Relaxed structures: W2S3Se

Sheets with different numbers of layers were taken from layered W2S3Se, stacked as in the bulk. Each sheet stands free in vacuum, and its atoms and in-plane lattice relaxed.

W2S3Se (Pm), relaxed in PBE+D3(BJ) (GPAW):
{"group": "Pm", "cell": {"a": 7.142, "b": 3.188, "c": 9.66, "beta": 99.5}, "sites": [["S", "1a", 0.0011, 0, 0.2466], ["S", "1a", 0.8339, 0, 0.585], ["S", "1b", 0.0867, 0.5, 0.8303], ["S", "1b", 0.2432, 0.5, 0.497], ["S", "1b", 0.5916, 0.5, 0.3357], ["S", "1b", 0.7517, 0.5, 0.0014], ["Se", "1a", 0.3598, 0, 0.0747], ["Se", "1a", 0.4764, 0, 0.7572], ["W", "1a", 0.0031, 0, 0.9974], ["W", "1a", 0.4976, 0, 0.4984], ["W", "1b", 0.2547, 0.5, 0.25], ["W", "1b", 0.7498, 0.5, 0.7515]]}

A sheet of W2S3Se (Pm), 1 layer, relaxed in PBE+D3(BJ) (GPAW):
12
Lattice="3.1896 0 0 0 11.026 0 0 0 16.498" pbc="T T F"
Se 0 7.348 6.467
S 0 1.838 6.747
S 1.595 4.551 6.669
S 1.595 10.153 6.688
W 0 5.499 8.213
W 1.595 8.283 8.205
W 1.595 2.77 8.291
W 0 11.012 8.283
S 0 7.351 9.749
S 1.595 4.64 9.808
S 1.595 10.064 9.827
Se 0 1.835 10.029

A sheet of W2S3Se (Pm), 2 layers, relaxed in PBE+D3(BJ) (GPAW):
24
Lattice="3.1889 0 0 0 11.0226 0 0 0 22.6763" pbc="T T F"
Se 0 7.357 6.463
S 0 1.852 6.719
S 1.594 4.574 6.657
S 1.594 10.155 6.669
W 0 5.51 8.209
W 1.594 8.29 8.198
W 0 0.001 8.256
W 1.594 2.786 8.263
S 0 7.361 9.747
S 1.594 4.644 9.8
S 1.594 10.079 9.8
Se 0 1.855 9.992
Se 0 10.918 12.683
S 1.594 2.707 12.89
S 0 5.414 12.928
S 1.594 8.132 12.859
W 1.594 0.837 14.408
W 0 9.07 14.412
W 0 3.569 14.476
W 1.594 6.347 14.473
S 1.594 2.624 16.024
S 1.594 8.208 16.002
S 0 10.923 15.951
Se 0 5.418 16.214
